Relaxed structures: TaNbO5

A uniaxial stress strained TaNbO5 along [001]. Positive strain is tensile. Indices refer to the conventional cell of the ordered crystal (Pm). The atoms and the rest of the lattice relaxed, so that the only stress is the imposed one.

TaNbO5 (Pm), -0.75% uniaxial strain along [001], relaxed in PBE (VASP):
{"group": "Pm", "cell": {"a": 3.874, "b": 3.88, "c": 6.787, "beta": 104.98}, "sites": [["Nb", "1a", 0.3573, 0, 0.2143], ["O", "1a", 0.1898, 0, 0.8676], ["O", "1a", 0.5088, 0, 0.4997], ["O", "1a", 0.8059, 0, 0.129], ["O", "1b", 0.3226, 0.5, 0.2008], ["O", "1b", 0.6604, 0.5, 0.7918], ["Ta", "1a", 0.6552, 0, 0.7968]]}

TaNbO5 (Pm), +0.75% uniaxial strain along [001], relaxed in PBE (VASP) (doubtful: the cell's symmetry or starting geometry may have kept it from a lower structure):
{"group": "Pm", "cell": {"a": 3.859, "b": 3.882, "c": 6.861, "beta": 105.87}, "sites": [["Nb", "1a", 0.8525, 0, 0.2158], ["O", "1a", 0.3136, 0, 0.1286], ["O", "1a", 0.6865, 0, 0.8686], ["O", "1a", 0.9923, 0, 0.4999], ["O", "1b", 0.1545, 0.5, 0.7904], ["O", "1b", 0.8526, 0.5, 0.2003], ["Ta", "1a", 0.148, 0, 0.7964]]}

TaNbO5 (Pm), +1.5% uniaxial strain along [001], other dimensions held, relaxed in PBE (VASP):
{"group": "Pm", "cell": {"a": 3.871, "b": 3.881, "c": 6.942, "beta": 106.08}, "sites": [["Nb", "1a", 0.3673, 0, 0.2177], ["O", "1a", 0.1833, 0, 0.8685], ["O", "1a", 0.5151, 0, 0.4999], ["O", "1a", 0.8103, 0, 0.1272], ["O", "1b", 0.3353, 0.5, 0.2019], ["O", "1b", 0.6367, 0.5, 0.7886], ["Ta", "1a", 0.6521, 0, 0.7962]]}
